Relaxed structures: SnSi3C2Ge2

In SnSi3C2Ge2, one Si atom in 18 (site 1 of 2) was replaced by Ga or Sb. All runs used one cell of 48 atoms, in which the atoms and the lattice relaxed.

SnSi3C2Ge2 (C2), relaxed in r2SCAN+D3(BJ)-ATM:
{"group": "C2", "cell": {"a": 11.001, "b": 5.071, "c": 5.156, "beta": 116.06}, "sites": [["C", "4c", 0.1358, 0.7324, 0.4131], ["Ge", "4c", 0.1321, 0.2724, 0.8667], ["Si", "2b", 0, 0.5653, 0.5], ["Si", "4c", 0.2494, 0.4969, 0.318], ["Sn", "2a", 0, 0.9314, 0]]}

Ga substituting for Si (site 1 of 2) in SnSi3C2Ge2 (C2), 1 in 18, relaxed in r2SCAN:
48
Lattice="5.66 7.6556 -0.1307 -5.66 7.6556 0.1307 -4.7342 0 9.192" pbc="T T T"
Sn 0.012 0.346 0.031
C -1.943 6.44 0.582
C 3.783 9.028 0.563
C -1.881 11.58 0.689
Si 2.387 7.67 0.761
Si -3.273 5.104 0.853
Si -3.281 10.234 0.888
Ge 0.535 3.747 1.8
Ge 0.564 8.857 1.807
Ge -5.101 6.262 1.939
Si -1.184 2.217 2.298
Ga -1.184 7.27 2.298
Si -1.184 12.418 2.298
Ge 2.734 6.262 2.657
Ge -2.902 3.747 2.796
Ge -2.931 8.857 2.789
Si 0.905 5.104 3.743
Si 0.914 10.234 3.708
Si -4.754 7.67 3.835
C -0.486 11.58 3.907
C -0.424 6.44 4.014
C -6.15 9.028 4.033
Sn -2.379 0.346 4.565
Sn -2.339 5.461 4.603
Sn -2.362 10.541 4.598
C 1.428 9.033 5.161
C -4.231 6.477 5.287
C -4.23 11.559 5.303
Si 0.057 7.657 5.399
Si -5.631 5.122 5.487
Si -5.63 10.214 5.495
Ge -1.819 3.722 6.395
Ge -1.802 8.816 6.392
Ge -7.493 6.275 6.481
Si -3.551 2.223 6.894
Si -3.551 7.323 6.894
Si -3.551 12.416 6.894
Ge 0.392 6.275 7.307
Ge -5.283 3.722 7.393
Ge -5.299 8.816 7.396
Si -1.47 5.122 8.301
Si -1.471 10.214 8.293
Si -7.159 7.657 8.389
C -2.87 6.477 8.501
C -2.871 11.559 8.485
C -8.529 9.033 8.627
Sn -4.762 5.461 9.185
Sn -4.74 10.541 9.19

Ga substituting for Si (site 1 of 2) in SnSi3C2Ge2 (C2), 1 in 18, relaxed in PBEsol:
48
Lattice="5.6337 7.6466 -0.1427 -5.6337 7.6466 0.1427 -4.7318 0 9.1858" pbc="T T T"
Sn 0.014 0.361 0.036
C -1.937 6.433 0.586
C 3.761 9.016 0.556
Si 2.376 7.664 0.743
C -1.876 11.568 0.692
Si -3.256 5.096 0.848
Si -3.263 10.225 0.882
Ge 0.532 3.74 1.796
Ge 0.557 8.843 1.808
Ge -5.074 6.251 1.95
Si -1.183 2.203 2.296
Ga -1.183 7.241 2.296
Si -1.183 12.393 2.296
Ge 2.708 6.251 2.643
Ge -2.898 3.74 2.797
Ge -2.922 8.843 2.785
Si 0.89 5.096 3.745
Si 0.897 10.225 3.711
Si -4.742 7.664 3.85
C -0.49 11.568 3.901
C -0.429 6.433 4.006
C -6.127 9.016 4.037
Sn -2.38 0.361 4.557
Sn -2.34 5.469 4.601
Sn -2.359 10.541 4.594
C 1.408 9.023 5.149
C -4.226 6.47 5.288
C -4.224 11.542 5.304
Si 0.052 7.65 5.383
Si -5.613 5.12 5.479
Si -5.612 10.202 5.486
Ge -1.82 3.717 6.39
Ge -1.803 8.804 6.386
Ge -7.472 6.267 6.484
Si -3.549 2.21 6.889
Si -3.549 7.304 6.889
Si -3.549 12.389 6.889
Ge 0.374 6.267 7.294
Ge -5.278 3.717 7.388
Ge -5.295 8.804 7.392
Si -1.485 5.12 8.299
Si -1.486 10.202 8.293
Si -7.15 7.65 8.396
C -2.872 6.47 8.491
C -2.874 11.542 8.475
C -8.505 9.023 8.63
Sn -4.757 5.469 9.177
Sn -4.738 10.541 9.185

Ga substituting for Si (site 1 of 2) in SnSi3C2Ge2 (C2), 1 in 18, relaxed in r2SCAN+D3(BJ)-ATM:
48
Lattice="5.6428 7.6296 -0.1308 -5.6428 7.6296 0.1308 -4.7205 0 9.1648" pbc="T T T"
Sn 0.012 0.347 0.031
C -1.938 6.418 0.581
C 3.771 8.996 0.561
C -1.876 11.542 0.687
Si 2.379 7.644 0.758
Si -3.264 5.086 0.851
Si -3.271 10.199 0.885
Ge 0.534 3.733 1.795
Ge 0.562 8.827 1.802
Ge -5.084 6.241 1.933
Si -1.18 2.208 2.291
Ga -1.18 7.244 2.291
Si -1.18 12.376 2.291
Ge 2.724 6.241 2.649
Ge -2.894 3.733 2.788
Ge -2.922 8.827 2.78
Si 0.903 5.086 3.732
Si 0.911 10.199 3.697
Si -4.739 7.644 3.825
C -0.484 11.542 3.896
C -0.422 6.418 4.001
C -6.131 8.996 4.021
Sn -2.372 0.347 4.552
Sn -2.333 5.444 4.589
Sn -2.354 10.507 4.585
C 1.423 9.003 5.145
C -4.218 6.455 5.271
C -4.217 11.52 5.287
Si 0.057 7.631 5.383
Si -5.614 5.106 5.472
Si -5.613 10.179 5.479
Ge -1.812 3.709 6.376
Ge -1.796 8.785 6.372
Ge -7.47 6.253 6.462
Si -3.54 2.216 6.874
Si -3.54 7.298 6.874
Si -3.54 12.374 6.874
Ge 0.389 6.253 7.285
Ge -5.269 3.709 7.372
Ge -5.284 8.785 7.375
Si -1.467 5.106 8.276
Si -1.468 10.179 8.268
Si -7.138 7.631 8.364
C -2.863 6.455 8.476
C -2.863 11.52 8.46
C -8.504 9.003 8.602
Sn -4.748 5.444 9.158
Sn -4.727 10.507 9.162

Sb substituting for Si (site 1 of 2) in SnSi3C2Ge2 (C2), 1 in 18, relaxed in r2SCAN:
48
Lattice="5.6867 7.6635 -0.1623 -5.6867 7.6635 0.1623 -4.8059 0 9.2587" pbc="T T T"
Sn 0.021 0.358 0.029
C -1.955 6.41 0.504
C 3.818 9.022 0.534
Si 2.447 7.649 0.732
C -1.882 11.591 0.701
Si -3.316 5.093 0.868
Si -3.309 10.278 0.87
Ge 0.515 3.743 1.804
Ge 0.729 8.97 1.774
Ge -5.136 6.259 1.965
Si -1.201 2.208 2.315
Sb -1.201 7.388 2.315
Si -1.201 12.435 2.315
Ge 2.733 6.259 2.665
Ge -2.918 3.743 2.826
Ge -3.132 8.97 2.855
Si 0.913 5.093 3.762
Si 0.906 10.278 3.76
Si -4.85 7.649 3.898
C -0.521 11.591 3.928
C -0.447 6.41 4.125
C -6.221 9.022 4.095
Sn -2.424 0.358 4.601
Sn -2.403 5.436 4.681
Sn -2.373 10.578 4.679
C 1.412 9.041 5.18
C -4.287 6.472 5.34
C -4.273 11.555 5.351
Si -5.691 5.129 5.543
Si 0.046 7.686 5.473
Si -5.684 10.218 5.544
Ge -1.844 3.699 6.448
Ge -1.849 8.806 6.441
Ge -7.574 6.262 6.533
Si -3.604 2.233 6.944
Si -3.604 7.324 6.944
Si -3.604 12.422 6.944
Ge -5.365 3.699 7.44
Ge 0.365 6.262 7.355
Ge -5.36 8.806 7.448
Si -1.518 5.129 8.345
Si -1.525 10.218 8.344
Si -7.255 7.686 8.415
C -2.922 6.472 8.548
C -2.935 11.555 8.538
C -8.621 9.041 8.708
Sn -4.805 5.436 9.207
Sn -4.836 10.578 9.209

Sb substituting for Si (site 1 of 2) in SnSi3C2Ge2 (C2), 1 in 18, relaxed in PBEsol:
48
Lattice="5.6606 7.6521 -0.1782 -5.6606 7.6521 0.1782 -4.8098 0 9.2567" pbc="T T T"
Sn 0.025 0.373 0.032
C -1.946 6.404 0.511
C 3.798 9.005 0.524
Si 2.441 7.632 0.711
C -1.875 11.573 0.707
Si -3.296 5.086 0.867
Si -3.294 10.27 0.862
Ge 0.507 3.737 1.798
Ge 0.744 8.964 1.773
Ge -5.111 6.245 1.977
Si -1.202 2.189 2.314
Sb -1.202 7.385 2.314
Si -1.202 12.406 2.314
Ge 2.706 6.245 2.652
Ge -2.911 3.737 2.83
Ge -3.149 8.964 2.856
Si 0.891 5.086 3.762
Si 0.889 10.27 3.766
Si -4.846 7.632 3.917
C -0.53 11.573 3.921
C -0.459 6.404 4.117
C -6.203 9.005 4.105
Sn -2.43 0.373 4.596
Sn -2.402 5.442 4.684
Sn -2.373 10.575 4.681
C 1.389 9.027 5.169
C -4.281 6.458 5.345
C -4.271 11.534 5.354
Si -5.677 5.123 5.538
Si 0.037 7.676 5.458
Si -5.667 10.202 5.538
Ge -1.845 3.689 6.446
Ge -1.854 8.788 6.438
Ge -7.557 6.249 6.54
Si -3.607 2.222 6.943
Si -3.607 7.3 6.943
Si -3.607 12.39 6.943
Ge 0.342 6.249 7.345
Ge -5.37 3.689 7.439
Ge -5.361 8.788 7.447
Si -1.538 5.123 8.347
Si -1.547 10.202 8.347
Si -7.251 7.676 8.427
C -2.933 6.458 8.54
C -2.944 11.534 8.531
C -8.604 9.027 8.717
Sn -4.813 5.442 9.201
Sn -4.842 10.575 9.204

Sb substituting for Si (site 1 of 2) in SnSi3C2Ge2 (C2), 1 in 18, relaxed in r2SCAN+D3(BJ)-ATM:
48
Lattice="5.673 7.6334 -0.1611 -5.673 7.6334 0.1611 -4.7932 0 9.2288" pbc="T T T"
Sn 0.021 0.359 0.029
C -1.953 6.386 0.503
C 3.808 8.987 0.534
Si 2.442 7.618 0.73
C -1.879 11.544 0.699
Si -3.309 5.073 0.865
Si -3.301 10.238 0.867
Ge 0.514 3.729 1.797
Ge 0.729 8.933 1.768
Ge -5.124 6.234 1.957
Si -1.198 2.2 2.307
Sb -1.198 7.359 2.307
Si -1.198 12.386 2.307
Ge 2.727 6.234 2.657
Ge -2.911 3.729 2.818
Ge -3.125 8.933 2.847
Si 0.913 5.073 3.749
Si 0.905 10.238 3.747
Si -4.838 7.618 3.885
C -0.518 11.544 3.915
C -0.443 6.386 4.112
C -6.204 8.987 4.081
Sn -2.418 0.359 4.585
Sn -2.396 5.419 4.667
Sn -2.366 10.538 4.664
C 1.408 9.006 5.164
C -4.278 6.446 5.323
C -4.263 11.509 5.333
Si -5.677 5.109 5.525
Si 0.048 7.656 5.457
Si -5.669 10.178 5.526
Ge -1.838 3.684 6.426
Ge -1.843 8.769 6.419
Ge -7.555 6.236 6.51
Si -3.595 2.225 6.922
Si -3.595 7.294 6.922
Si -3.595 12.373 6.922
Ge 0.365 6.236 7.334
Ge -5.352 3.684 7.417
Ge -5.347 8.769 7.424
Si -1.512 5.109 8.319
Si -1.521 10.178 8.317
Si -7.237 7.656 8.386
C -2.912 6.446 8.52
C -2.927 11.509 8.51
C -8.598 9.006 8.679
Sn -4.793 5.419 9.177
Sn -4.823 10.538 9.179
